Relaxed structures: SrMg2Sn2

Films of SrMg2Sn2 with (100) faces were cut to different thicknesses. Each has the bulk's composition, and bare surfaces. The in-plane lattice was held at the bulk's, and all atoms relaxed.

SrMg2Sn2 (P4/nmm), relaxed in PBEsol:
{"group": "P4/nmm", "origin": 2, "cell": {"a": 4.745, "c": 12.134}, "sites": [["Mg", "2a", 0.25, 0.75, 0], ["Mg", "2c", 0.25, 0.25, 0.3634], ["Sn", "2b", 0.25, 0.75, 0.5], ["Sn", "2c", 0.25, 0.25, 0.1385], ["Sr", "2c", 0.25, 0.25, 0.7462]]}

SrMg2Sn2 (P4/nmm), relaxed in r2SCAN+rVV10:
{"group": "P4/nmm", "origin": 2, "cell": {"a": 4.768, "c": 12.13}, "sites": [["Mg", "2a", 0.25, 0.75, 0], ["Mg", "2c", 0.25, 0.25, 0.3638], ["Sn", "2b", 0.25, 0.75, 0.5], ["Sn", "2c", 0.25, 0.25, 0.1381], ["Sr", "2c", 0.25, 0.25, 0.7462]]}

The (100) surface of SrMg2Sn2 (P4/nmm), 4.7 Å film, relaxed in r2SCAN:
10
Lattice="4.7904 0 0 0 12.1659 0 0 0 15.3726" pbc="T T F"
Mg 0 4.446 6.178
Mg 2.395 0.152 6.603
Sn 0 1.667 6.559
Sn 2.395 6.28 6.63
Sr 0 8.92 6.932
Sr 2.395 3.246 8.44
Sn 0 5.886 8.743
Sn 2.395 10.499 8.814
Mg 0 12.014 8.769
Mg 2.395 7.719 9.194

The (100) surface of SrMg2Sn2 (P4/nmm), 4.7 Å film, relaxed in PBEsol:
10
Lattice="4.7451 0 0 0 12.134 0 0 0 15.3726" pbc="T T F"
Mg 0 4.472 6.133
Mg 2.373 0.122 6.596
Sn 0 1.677 6.551
Sn 2.373 6.289 6.631
Sr 0 8.88 6.974
Sr 2.373 3.254 8.398
Sn 0 5.845 8.741
Sn 2.373 10.457 8.822
Mg 0 12.012 8.777
Mg 2.373 7.663 9.239

The (100) surface of SrMg2Sn2 (P4/nmm), 4.7 Å film, relaxed in r2SCAN+rVV10:
10
Lattice="4.7673 0 0 0 12.1314 0 0 0 15.3726" pbc="T T F"
Mg 0 4.443 6.159
Mg 2.384 0.143 6.597
Sn 0 1.666 6.559
Sn 2.384 6.269 6.626
Sr 0 8.892 6.928
Sr 2.384 3.24 8.444
Sn 0 5.863 8.747
Sn 2.384 10.465 8.814
Mg 0 11.988 8.775
Mg 2.384 7.688 9.214

The (100) surface of SrMg2Sn2 (P4/nmm), 7.1 Å film, relaxed in r2SCAN:
15
Lattice="4.7904 0 0 0 12.1659 0 0 0 17.7451" pbc="T T F"
Sn 2.395 6.207 6.19
Mg 0 4.602 6.277
Sr 0 8.588 6.649
Mg 2.395 0.387 7.141
Sn 0 1.839 7.25
Sr 2.395 3.657 8.873
Sn 0 6.006 8.873
Mg 2.395 7.416 8.873
Sn 2.395 10.156 8.873
Mg 0 11.614 8.873
Sn 0 1.839 10.495
Mg 2.395 0.387 10.605
Sr 0 8.588 11.097
Mg 0 4.602 11.468
Sn 2.395 6.207 11.555

The (100) surface of SrMg2Sn2 (P4/nmm), 7.1 Å film, relaxed in PBEsol:
15
Lattice="4.7451 0 0 0 12.134 0 0 0 17.7451" pbc="T T F"
Sn 2.373 6.199 6.219
Mg 0 4.588 6.273
Sr 0 8.561 6.686
Mg 2.373 0.387 7.151
Sn 0 1.859 7.281
Sr 2.373 3.648 8.873
Sn 0 5.969 8.873
Mg 2.373 7.39 8.873
Sn 2.373 10.11 8.873
Mg 0 11.576 8.873
Sn 0 1.859 10.464
Mg 2.373 0.387 10.595
Sr 0 8.561 11.059
Mg 0 4.588 11.473
Sn 2.373 6.199 11.526

The (100) surface of SrMg2Sn2 (P4/nmm), 7.1 Å film, relaxed in r2SCAN+rVV10:
15
Lattice="4.7673 0 0 0 12.1314 0 0 0 17.7451" pbc="T T F"
Sn 2.384 6.191 6.204
Mg 0 4.586 6.274
Sr 0 8.572 6.654
Mg 2.384 0.378 7.134
Sn 0 1.838 7.257
Sr 2.384 3.645 8.873
Sn 0 5.985 8.873
Mg 2.384 7.396 8.873
Sn 2.384 10.124 8.873
Mg 0 11.582 8.873
Sn 0 1.838 10.488
Mg 2.384 0.378 10.612
Sr 0 8.572 11.092
Mg 0 4.586 11.471
Sn 2.384 6.191 11.541

The (100) surface of SrMg2Sn2 (P4/nmm), 9.5 Å film, relaxed in r2SCAN:
20
Lattice="4.7904 0 0 0 12.1659 0 0 0 20.1177" pbc="T T F"
Mg 0 4.273 6.118
Sn 0 1.534 6.454
Sn 2.395 6.214 6.476
Mg 2.395 0.138 6.587
Sr 0 9.007 6.839
Sn 0 5.967 8.516
Sr 2.395 3.079 8.72
Sn 2.395 10.423 8.824
Mg 0 0.018 8.9
Mg 2.395 7.621 9.08
Mg 0 4.545 11.038
Mg 2.395 12.148 11.217
Sn 0 1.743 11.293
Sr 0 9.087 11.398
Sn 2.395 6.199 11.602
Sr 2.395 3.159 13.279
Mg 0 12.028 13.53
Sn 0 5.952 13.642
Sn 2.395 10.631 13.663
Mg 2.395 7.893 14

The (100) surface of SrMg2Sn2 (P4/nmm), 9.5 Å film, relaxed in PBEsol:
20
Lattice="4.7451 0 0 0 12.134 0 0 0 20.1177" pbc="T T F"
Mg 0 4.335 6.12
Sn 0 1.587 6.475
Sn 2.373 6.226 6.489
Mg 2.373 0.134 6.588
Sr 0 8.96 6.862
Sn 0 5.965 8.564
Sr 2.373 3.098 8.733
Sn 2.373 10.407 8.815
Mg 0 0.035 8.904
Mg 2.373 7.623 9.082
Mg 0 4.511 11.035
Mg 2.373 12.099 11.214
Sn 0 1.727 11.302
Sr 0 9.036 11.384
Sn 2.373 6.169 11.553
Sr 2.373 3.175 13.256
Mg 0 12 13.529
Sn 0 5.908 13.629
Sn 2.373 10.547 13.643
Mg 2.373 7.799 13.998

The (100) surface of SrMg2Sn2 (P4/nmm), 9.5 Å film, relaxed in r2SCAN+rVV10:
20
Lattice="4.7673 0 0 0 12.1314 0 0 0 20.1177" pbc="T T F"
Mg 0 4.271 6.109
Sn 0 1.54 6.474
Sn 2.384 6.202 6.483
Mg 2.384 0.129 6.59
Sr 0 8.979 6.837
Sn 0 5.947 8.521
Sr 2.384 3.075 8.726
Sn 2.384 10.391 8.831
Mg 0 0.015 8.905
Mg 2.384 7.6 9.084
Mg 0 4.531 11.034
Mg 2.384 12.117 11.213
Sn 0 1.74 11.287
Sr 0 9.057 11.392
Sn 2.384 6.185 11.597
Sr 2.384 3.152 13.281
Mg 0 12.002 13.528
Sn 0 5.929 13.634
Sn 2.384 10.591 13.644
Mg 2.384 7.86 14.008
